Relaxed structures: Zr5C2N3

One point defect at a time was put into Zr5C2N3: N vacancy (site 2 of 2); C-on-N antisite (site 2 of 2); Zr vacancy (site 3 of 3). The perfect cell has 40 atoms. Its lattice was held, and the atoms relaxed.

A neutral N vacancy (site 2 of 2) in Zr5C2N3 (R-3m), 40-atom cell, relaxed in PBE:
{"group": "R3m", "cell": {"a": 6.569, "c": 40.195}, "sites": [["C", "3a", 0, 0, 0.0999], ["C", "3a", 0, 0, 0.9007], ["C", "9b", 0.0003, 0.5001, 0.9002], ["C", "9b", 0.0006, 0.5003, 0.0999], ["N", "3a", 0, 0, 0.4998], ["N", "3a", 0, 0, 0.6987], ["N", "9b", 0.0002, 0.5001, 0.6989], ["N", "9b", 0.1669, 0.3337, 0.833], ["N", "9b", 0.1672, 0.3344, 0.6345], ["Zr", "3a", 0, 0, 0.2012], ["Zr", "3a", 0, 0, 0.3998], ["Zr", "3a", 0, 0, 0.6], ["Zr", "3a", 0, 0, 0.7993], ["Zr", "3a", 0, 0, 0.9996], ["Zr", "9b", 0, 0.5, 0.7994], ["Zr", "9b", 0.0013, 0.5007, 0.2006], ["Zr", "9b", 0.0085, 0.5042, 0.5994], ["Zr", "9b", 0.1671, 0.3343, 0.7331], ["Zr", "9b", 0.1713, 0.3427, 0.3342]]}

A neutral C-on-N antisite (site 2 of 2) in Zr5C2N3 (R-3m), 40-atom cell, relaxed in PBE:
{"group": "R3m", "cell": {"a": 6.569, "c": 40.195}, "sites": [["C", "3a", 0, 0, 0.0999], ["C", "3a", 0, 0, 0.3011], ["C", "3a", 0, 0, 0.8997], ["C", "9b", 0.1667, 0.3334, 0.4332], ["C", "9b", 0.1671, 0.3343, 0.2332], ["N", "3a", 0, 0, 0.4999], ["N", "3a", 0, 0, 0.6993], ["N", "9b", 0.0002, 0.5001, 0.3013], ["N", "9b", 0.0014, 0.5007, 0.6989], ["N", "9b", 0.1668, 0.3335, 0.8333], ["Zr", "3a", 0, 0, 0], ["Zr", "3a", 0, 0, 0.2007], ["Zr", "3a", 0, 0, 0.4002], ["Zr", "3a", 0, 0, 0.5998], ["Zr", "3a", 0, 0, 0.7993], ["Zr", "9b", 0.0002, 0.5001, 0.2006], ["Zr", "9b", 0.0018, 0.5009, 0.9998], ["Zr", "9b", 0.1667, 0.3334, 0.1327], ["Zr", "9b", 0.1668, 0.3335, 0.7336], ["Zr", "9b", 0.1669, 0.3338, 0.9333]]}

A neutral Zr vacancy (site 3 of 3) in Zr5C2N3 (R-3m), 40-atom cell, relaxed in PBE:
{"group": "R-3m", "cell": {"a": 6.569, "c": 40.195}, "sites": [["C", "6c", 0, 0, 0.4008], ["C", "18h", 0.0024, 0.5012, 0.4003], ["N", "3a", 0, 0, 0], ["N", "6c", 0, 0, 0.1982], ["N", "9e", 0, 0.5, 0], ["N", "18h", 0.0177, 0.5089, 0.7998], ["Zr", "6c", 0, 0, 0.0995], ["Zr", "6c", 0, 0, 0.2991], ["Zr", "9d", 0, 0.5, 0.5], ["Zr", "18h", 0.0009, 0.5004, 0.2993], ["Zr", "18h", 0.0057, 0.5029, 0.1014]]}
